Relaxed structures: Pb4STe3

Films of Pb4STe3 with (100) faces were cut to different thicknesses. Each has the bulk's composition, and bare surfaces. Indices refer to the conventional cell of the ordered crystal (C2/m). On the cubic axes of the simpler crystal in which S and Te aren't told apart, (100) is of the type {111}. The in-plane lattice was held at the bulk's, and all atoms relaxed.

Pb4STe3 (C2/m), relaxed in r2SCAN (VASP):
{"group": "C2/m", "cell": {"a": 14.995, "b": 4.523, "c": 7.816, "beta": 99.92}, "sites": [["Pb", "4i", 0.1147, 0.5, 0.3893], ["Pb", "4i", 0.1224, 0, 0.8553], ["S", "2c", 0, 0, 0.5], ["Te", "2b", 0, 0.5, 0], ["Te", "4i", 0.2405, 0, 0.2479]]}

Pb4STe3 (C2/m), relaxed in PBEsol (VASP):
{"group": "C2/m", "cell": {"a": 14.782, "b": 4.461, "c": 7.707, "beta": 99.93}, "sites": [["Pb", "4i", 0.1144, 0.5, 0.3908], ["Pb", "4i", 0.1222, 0, 0.8538], ["S", "2c", 0, 0, 0.5], ["Te", "2b", 0, 0.5, 0], ["Te", "4i", 0.2393, 0, 0.247]]}

Pb4STe3 (C2/m), relaxed in LDA (CP2K):
{"group": "C2/m", "cell": {"a": 14.573, "b": 4.401, "c": 7.596, "beta": 99.87}, "sites": [["Pb", "4i", 0.1144, 0.5, 0.3908], ["Pb", "4i", 0.1223, 0, 0.854], ["S", "2c", 0, 0, 0.5], ["Te", "2b", 0, 0.5, 0], ["Te", "4i", 0.2394, 0, 0.2472]]}

The (100) surface of Pb4STe3 (C2/m), 7.3 Å film, relaxed in r2SCAN (VASP):
8
Lattice="4.5229 0 0 0 7.8156 0 0 0 19.955" pbc="T T F"
Te 2.261 2.82 6.444
Pb 2.261 0.387 7.923
Pb 0 4.048 8.377
Te 0 1.29 9.978
S 2.261 5.198 9.978
Pb 0 6.348 11.578
Pb 2.261 2.193 12.032
Te 2.261 7.576 13.511

The (100) surface of Pb4STe3 (C2/m), 7.3 Å film, relaxed in PBEsol (VASP):
8
Lattice="4.4602 0 0 0 7.7088 0 0 0 19.955" pbc="T T F"
Te 2.23 2.704 6.505
Pb 2.23 0.266 8.014
Pb 0 3.967 8.353
Te 0 1.272 9.978
S 2.23 5.127 9.978
Pb 0 6.286 11.602
Pb 2.23 2.279 11.941
Te 2.23 7.55 13.45

The (100) surface of Pb4STe3 (C2/m), 7.3 Å film, relaxed in LDA (CP2K):
8
Lattice="4.4 0 0 0 7.5968 0 0 0 19.955" pbc="T T F"
Te 2.2 2.669 6.575
Pb 2.2 0.233 8.036
Pb 0 3.906 8.389
Te 0 1.254 9.978
S 2.2 5.052 9.978
Pb 0 6.199 11.566
Pb 2.2 2.274 11.919
Te 2.2 7.436 13.38

The (100) surface of Pb4STe3 (C2/m), 14.5 Å film, relaxed in r2SCAN (VASP):
16
Lattice="4.5229 0 0 0 7.8156 0 0 0 27.2217" pbc="T T F"
Te 2.261 2.848 6.189
Pb 2.261 0.383 7.834
Pb 0 3.923 7.991
Te 0 1.302 9.705
S 2.261 5.139 10.098
Pb 0 6.216 11.497
Pb 2.261 2.916 11.783
Te 2.261 7.771 13.543
Te 0 3.915 13.679
Pb 0 0.954 15.438
Pb 2.261 5.47 15.725
S 0 6.546 17.124
Te 2.261 2.568 17.517
Pb 2.261 7.763 19.231
Pb 0 3.487 19.388
Te 0 1.022 21.033

The (100) surface of Pb4STe3 (C2/m), 14.5 Å film, relaxed in PBEsol (VASP):
16
Lattice="4.4602 0 0 0 7.7088 0 0 0 27.2217" pbc="T T F"
Te 2.23 2.649 6.36
Pb 2.23 0.266 8.109
Pb 0 3.797 8.11
Te 0 1.278 9.944
S 2.23 5.055 10.078
Pb 0 6.096 11.52
Pb 2.23 2.88 11.857
Te 2.23 7.659 13.442
Te 0 3.867 13.78
Pb 0 0.937 15.365
Pb 2.23 5.43 15.702
S 0 6.471 17.144
Te 2.23 2.539 17.278
Pb 2.23 0.02 19.112
Pb 0 3.551 19.113
Te 0 1.168 20.862

The (100) surface of Pb4STe3 (C2/m), 14.5 Å film, relaxed in LDA (CP2K):
16
Lattice="4.4 0 0 0 7.5968 0 0 0 27.2217" pbc="T T F"
Te 2.2 2.601 6.469
Pb 2.2 0.237 8.192
Pb 0 3.744 8.176
Te 0 1.258 9.985
S 2.2 4.989 10.131
Pb 0 6.003 11.538
Pb 2.2 2.846 11.886
Te 2.2 7.551 13.452
Te 0 3.808 13.77
Pb 0 0.916 15.336
Pb 2.2 5.355 15.684
S 0 6.37 17.091
Te 2.2 2.504 17.237
Pb 2.2 0.018 19.046
Pb 0 3.525 19.03
Te 0 1.161 20.753

The (100) surface of Pb4STe3 (C2/m), 21.8 Å film, relaxed in r2SCAN (VASP):
24
Lattice="4.5229 0 0 0 7.8156 0 0 0 34.4884" pbc="T T F"
Te 2.261 2.965 6.189
Pb 2.261 0.474 7.736
Pb 0 4.009 8.045
Te 0 1.316 9.659
S 2.261 5.117 10.094
Pb 0 6.302 11.523
Pb 2.261 2.896 11.696
Te 2.261 7.765 13.46
Te 0 3.9 13.664
Pb 0 1.119 15.424
Pb 2.261 5.376 15.568
Te 2.261 2.58 17.244
S 0 6.488 17.244
Pb 2.261 7.6 18.92
Pb 0 4.041 19.064
Te 0 1.26 20.825
Te 2.261 5.211 21.029
Pb 2.261 2.265 22.792
Pb 0 6.674 22.965
S 2.261 0.043 24.394
Te 0 3.845 24.83
Pb 0 1.151 26.443
Pb 2.261 4.686 26.752
Te 2.261 2.196 28.299

The (100) surface of Pb4STe3 (C2/m), 21.8 Å film, relaxed in PBEsol (VASP):
24
Lattice="4.4602 0 0 0 7.7088 0 0 0 34.4884" pbc="T T F"
Te 2.23 2.839 6.366
Pb 2.23 0.4 7.976
Pb 0 3.935 8.188
Te 0 1.309 9.876
S 2.23 5.062 10.128
Pb 0 6.204 11.584
Pb 2.23 2.857 11.786
Te 2.23 7.673 13.467
Te 0 3.853 13.755
Pb 0 1.094 15.445
Pb 2.23 5.31 15.594
Te 2.23 2.545 17.244
S 0 6.399 17.244
Pb 2.23 7.488 18.895
Pb 0 3.996 19.043
Te 0 1.236 20.733
Te 2.23 5.125 21.021
Pb 2.23 2.233 22.703
Pb 0 6.595 22.905
S 2.23 0.028 24.361
Te 0 3.78 24.612
Pb 0 1.154 26.301
Pb 2.23 4.69 26.512
Te 2.23 2.251 28.122

The (100) surface of Pb4STe3 (C2/m), 21.8 Å film, relaxed in LDA (CP2K):
24
Lattice="4.4 0 0 0 7.5968 0 0 0 34.4884" pbc="T T F"
Te 2.2 2.693 6.539
Pb 2.2 0.297 8.164
Pb 0 3.826 8.286
Te 0 1.267 9.995
S 2.2 4.978 10.226
Pb 0 6.094 11.658
Pb 2.2 2.822 11.865
Te 2.2 7.554 13.522
Te 0 3.789 13.806
Pb 0 1.074 15.468
Pb 2.2 5.238 15.617
Te 2.2 2.508 17.244
S 0 6.306 17.244
Pb 2.2 7.374 18.872
Pb 0 3.941 19.02
Te 0 1.227 20.682
Te 2.2 5.058 20.967
Pb 2.2 2.194 22.623
Pb 0 6.518 22.831
S 2.2 0.038 24.262
Te 0 3.748 24.493
Pb 0 1.19 26.203
Pb 2.2 4.719 26.324
Te 2.2 2.323 27.949
